Tetragonal La3Ga from first principles

This crystal was derived from Sr3Al (P4/mmm) by replacing Al by Ga, then replacing Sr by La.

Quantum ESPRESSO relaxed the cell in PBEsol, with GBRV 1.5 ultrasoft PBEsol pseudopotentials, cutoffs of 50 Ry for the orbitals and 400 Ry for the density, and Gaussian smearing of 0.1 eV. A copy was also relaxed with the hybrid HSE06 (our DFT code), the machine-learned potential PET-OMat-S and r2SCAN (our DFT code).

Computing times, on virtual CPUs of a shared AMD EPYC server
Method | k-points | One run
PBEsol (Quantum ESPRESSO) | 10×10×4 | not given
r2SCAN (our DFT code) | 10×10×4 | 21 s on 1 CPU
HSE06 (our DFT code) | 8×8×3 | 44 s on 2 CPUs
PET-OMat-S | n/a | under 1 s on 1 CPU
One run is the wall time to compute the 4-atom cell from scratch, at fixed geometry with those k-points, plus any analysis of its bands, orbitals and charges, which differs between methods.

HSE06 tends to make a metal's bands too wide and its moments too large, so a GGA is often nearer to measurement. The density of states is a broadened average over interpolated bands, and can be 20% or more from the value at the Fermi level itself.

The crystal is tetragonal (P4/mmm). Its primitive cell in extended XYZ format, in Å:
4
Lattice="3.7258 0 0 0 3.7258 0 0 0 8.6133" pbc="T T T"
Ga 0 0 4.307
La 0 0 0
La 1.863 1.863 2.521
La 1.863 1.863 6.092

Property | PBEsol | HSE06 | PET-OMat-S | r2SCAN
Formation energy (eV/atom) | −0.266 | −0.293 | −0.274 | −0.296
Volume per atom (Å³) | 29.89 | 33.02 | 31.83 | 31.96
Bulk modulus (GPa) | n/a | 31 | 35 | 28
Density of states at E_F (states/eV per atom) | 1.28 | 1.00 | n/a | 1.32
Shear modulus (GPa) | n/a | n/a | 18 | 12
Debye temperature from elasticity (K) | n/a | n/a | 177 | 147
Highest phonon at Γ (cm⁻¹) | n/a | 126 | 132 | 122

It has no band gap in PBEsol, and the states at the Fermi level are mainly La d. It has none in HSE06 either. MS-B86bl in the program VASP has no result, as it failed a test of convergence.

At 0 K, PBEsol in the program VASP finds no imaginary vibration at the zone centre, though PET-OMat-S finds a vibration that is very soft or unstable.